Relaxed structures: AlB3N2P2

Biaxial strain was applied to a sheet of AlB3N2P2 in its plane. Positive strain is tensile. Only the atoms relaxed in the strained cells.

A sheet of AlB3N2P2, relaxed in PBEsol (GPAW):
8
Lattice="3.0469 0 0 0 5.2272 0 0 0 16.3518" pbc="T T F"
N 0 3.699 6.461
B 0 5.046 6.815
Al 1.523 3.026 7.168
P 1.523 0.747 7.401
B 1.523 0.452 9.468
P 1.523 3.621 9.618
N 0 1.103 9.83
B 0 2.531 9.857

A sheet of AlB3N2P2, -3% biaxial strain in its plane, relaxed in PBEsol (GPAW):
8
Lattice="2.9555 0 0 0 5.0704 0 0 0 16.3518" pbc="T T F"
N 0 3.598 6.303
B 0 4.907 6.787
Al 1.478 2.947 7.078
P 1.478 0.726 7.469
B 1.478 0.428 9.555
P 1.478 3.513 9.586
N 0 1.039 9.921
B 0 2.459 9.92

A sheet of AlB3N2P2, -1.5% biaxial strain in its plane, relaxed in PBEsol (GPAW):
8
Lattice="3.0012 0 0 0 5.1488 0 0 0 16.3518" pbc="T T F"
N 0 3.646 6.385
B 0 4.976 6.8
Al 1.501 2.987 7.128
P 1.501 0.736 7.433
B 1.501 0.44 9.509
P 1.501 3.569 9.604
N 0 1.071 9.872
B 0 2.495 9.886

A sheet of AlB3N2P2, +1.5% biaxial strain in its plane, relaxed in PBEsol (GPAW):
8
Lattice="3.0926 0 0 0 5.3056 0 0 0 16.3518" pbc="T T F"
N 0 3.756 6.529
B 0 5.116 6.829
Al 1.546 3.065 7.199
P 1.546 0.756 7.374
B 1.546 0.465 9.431
P 1.546 3.67 9.627
N 0 1.134 9.793
B 0 2.565 9.834

A sheet of AlB3N2P2, +3% biaxial strain in its plane, relaxed in PBEsol (GPAW):
8
Lattice="3.1383 0 0 0 5.384 0 0 0 16.3518" pbc="T T F"
N 0 3.817 6.587
B 0 5.185 6.845
Al 1.569 3.107 7.223
P 1.569 0.765 7.353
B 1.569 0.48 9.399
P 1.569 3.714 9.632
N 0 1.165 9.763
B 0 2.598 9.816
